Relaxed structures: MnFeNi

In MnFeNi, every Ni atom was replaced by Pd or Pt. Each began in the structure of MnFeNi, and the atoms and the lattice relaxed within its symmetry.

MnFePd (P3m1), spin-polarized, not the ground state, relaxed in PBEsol (VASP):
{"group": "P3m1", "cell": {"a": 2.707, "c": 6.287}, "sites": [["Fe", "1c", "2/3", "1/3", 0.6609], ["Mn", "1a", 0, 0, 0.3417], ["Pd", "1b", "1/3", "2/3", 0.9975]]}

MnFePd (P3m1), spin-polarized, not the ground state, relaxed in PBE (CP2K):
{"group": "P3m1", "cell": {"a": 2.765, "c": 6.407}, "sites": [["Fe", "1c", "2/3", "1/3", 0.6614], ["Mn", "1a", 0, 0, 0.3413], ["Pd", "1b", "1/3", "2/3", 0.9974]]}

MnFePt (P3m1), spin-polarized, not the ground state, relaxed in PBEsol (VASP):
{"group": "P3m1", "cell": {"a": 2.714, "c": 6.307}, "sites": [["Fe", "1c", "2/3", "1/3", 0.659], ["Mn", "1a", 0, 0, 0.3433], ["Pt", "1b", "1/3", "2/3", 0.9977]]}

MnFePt (P3m1), spin-polarized, not the ground state, relaxed in PBE (CP2K):
{"group": "P3m1", "cell": {"a": 2.762, "c": 6.434}, "sites": [["Fe", "1c", "2/3", "1/3", 0.6606], ["Mn", "1a", 0, 0, 0.3422], ["Pt", "1b", "1/3", "2/3", 0.9973]]}

MnFePt (P3m1), held on the lattice of MnFeNi, relaxed in PBEsol (VASP):
{"group": "P3m1", "cell": {"a": 2.427, "c": 5.983}, "sites": [["Fe", "1c", "2/3", "1/3", 0.6467], ["Mn", "1a", 0, 0, 0.3533], ["Pt", "1b", "1/3", "2/3", 0]]}

MnFePt (P3m1), held on the lattice of MnFeNi, relaxed in PBE (CP2K):
{"group": "P3m1", "cell": {"a": 2.464, "c": 6.078}, "sites": [["Fe", "1c", "2/3", "1/3", 0.6464], ["Mn", "1a", 0, 0, 0.3534], ["Pt", "1b", "1/3", "2/3", 0.0002]]}
